Crystal record: Ga7P3As2Sb2 (Cm)

The starting structure is that of GaAs (F-43m), with 3/7 of the As replaced by P and 2/7 of the As replaced by Sb in one ordered arrangement.

r2SCAN: meta-GGA DFT (our DFT code), gave the structure
PBEsol: plane-wave DFT (our DFT code), relaxed for itself
PET-MAD-S 1.6: machine-learned potential, relaxed for itself

Computing times, on virtual CPUs of a shared AMD EPYC server
Method | k-points | One run
r2SCAN (our DFT code) | 6×6×3 | 3.1 min on 1 CPU
r2SCAN (VASP) | 6×6×3 | not given
PBEsol (our DFT code) | 6×6×3 | 2 min on 1 CPU
r2SCAN+SOC (our DFT code) | 6×6×3 | 1.9 min on 4 CPUs
TASK (VASP) | 6×6×3 | not given
HSE06 (VASP) | 3×3×2 | not given
PET-MAD-S 1.6 | n/a | under 1 s on 1 CPU
One run is the wall time to compute the 14-atom cell from scratch, at fixed geometry with those k-points, plus any analysis of its bands, orbitals and charges, which differs between methods. Semilocal runs correct the energies, forces and stresses of HSE06 (VASP) for a coarse k-mesh, and a single run's time leaves them out.

The formation energy's elemental references include orthorhombic P. The hardness isn't simulated, but is estimated as 0.151 times the shear modulus, by Teter's empirical rule. In tests on known covalent crystals, that was typically within 20% of the measured hardness, and at times 50% off. It leaves out the hardening of real samples by alloying, dopants and other defects.

The crystal is monoclinic (Cm). Its primitive cell in extended XYZ format, in Å:
14
Lattice="0 -4.0366 0 8.7874 2.0183 -0.0087 -3.709 0 9.1575" pbc="T T T"
P 4.519 0 1.03
P -0.046 0 6.231
P 5.565 0 4.868
Ga -3.564 0 9.112
Ga 6.301 0 2.612
Ga 4.275 -2.018 5.134
Ga 1.608 0 7.945
Ga 3.237 -2.018 1.293
Ga 1.032 0 4.112
Ga -1.365 -2.018 6.402
As 2.368 -2.018 3.608
As -2.222 -2.018 8.726
Sb -0.897 0 2.338
Sb 3.169 -2.018 7.507

Property | Method and value
Formation energy (eV/atom) | r2SCAN gives −0.379, PBEsol gives −0.262, PET-MAD-S 1.6 gives −0.375
Bulk modulus (GPa) | PBEsol gives 69, PET-MAD-S 1.6 gives 64
Vickers hardness estimate (GPa) | PBEsol gives 6.4, PET-MAD-S 1.6 gives 6.3
Shear modulus (GPa) | PBEsol gives 42, PET-MAD-S 1.6 gives 42

At 0 K, PBEsol finds no imaginary vibration at the zone centre.